Relaxed structures: Mn3Ir

Shear strain was applied to Mn3Ir between [1-100] and [0001]. The strain is the decrease of the right angle between them, in hundredths of a radian. Only the atoms relaxed in the strained cells.

Mn3Ir (P63/mmc), +1.8% shear strain between [1-100] and [0001], relaxed in PBE (VASP):
{"group": "C2/m", "cell": {"a": 8.949, "b": 5.167, "c": 4.041, "beta": 91.03}, "sites": [["Ir", "4i", 0.1666, 0.5, 0.25], ["Mn", "4i", 0.1564, 0, 0.249], ["Mn", "8j", 0.0783, 0.2346, 0.7494]]}

Mn3Ir (P63/mmc), +3.6% shear strain between [1-100] and [0001], relaxed in PBE (VASP):
{"group": "C2/m", "cell": {"a": 8.95, "b": 5.167, "c": 4.041, "beta": 92.06}, "sites": [["Ir", "4i", 0.1665, 0.5, 0.2498], ["Mn", "4i", 0.1563, 0, 0.2482], ["Mn", "8j", 0.0784, 0.2345, 0.7487]]}

Mn3Ir (P63/mmc), +5.4% shear strain between [1-100] and [0001], relaxed in PBE (VASP):
{"group": "C2/m", "cell": {"a": 8.952, "b": 5.167, "c": 4.042, "beta": 93.09}, "sites": [["Ir", "4i", 0.1661, 0.5, 0.2491], ["Mn", "4i", 0.1559, 0, 0.2481], ["Mn", "8j", 0.0787, 0.2343, 0.7473]]}
